Ta3V3Sb2 (Pmm2)

Ta3V3Sb2 was modelled from Ta3Nb3Sb2 (Pmm2; itself made from Nb3Sb by substitution) by replacing Nb by V.

The DFT code relaxed the cell in PBE, with the DFT code's soft PAW datasets, plane waves to 420 eV, Gaussian smearing of 0.1 eV. That geometry also served for r2SCAN. A copy was also relaxed with the machine-learned potential PET-OMat-S.

Computing times, on virtual CPUs of a shared Intel Xeon (Granite Rapids) server
Method | k-points | One run
PBE | 7×7×7 | 2.6 min on 1 CPU
r2SCAN | 7×7×7 | 2.9 min on 1 CPU
PET-OMat-S | n/a | under 1 s on 1 CPU
One run is the wall time to compute the 8-atom cell from scratch, at fixed geometry with those k-points, plus any analysis of its bands, orbitals and charges, which differs between methods.

The density of states is a broadened average over interpolated bands, and can be 20% or more from the value at the Fermi level itself. The orbitals' densities at the program's own Fermi level add up to more than the PBE density of states. Two such values in three are over 10% too low, and some by half.

Orthorhombic, Pmm2 (No. 25), with a = 5.084 Å, b = 5.223 Å, c = 5.114 Å
V 2e (0.255, 0, 0.493), 1b (0, 1/2, 0.754)
Sb 1a (0, 0, 0.986), 1d (1/2, 1/2, 0.511)
Ta 1b (0, 1/2, 0.249), 2h (1/2, 0.250, 0.007)

At 0 K, PET-OMat-S finds no imaginary vibration in a supercell of 64 atoms.

Property | Method and value
Formation energy (eV/atom) | PBE gives −0.095, PET-OMat-S gives −0.081
Volume per atom (Å³) | PBE gives 16.98, PET-OMat-S gives 17.09
Bulk modulus (GPa) | PET-OMat-S gives 161
Density of states at E_F (states/eV per atom) | PBE gives 0.50, r2SCAN gives 0.42

It has no band gap in PBE, and the states at the Fermi level are mainly V d and Ta d.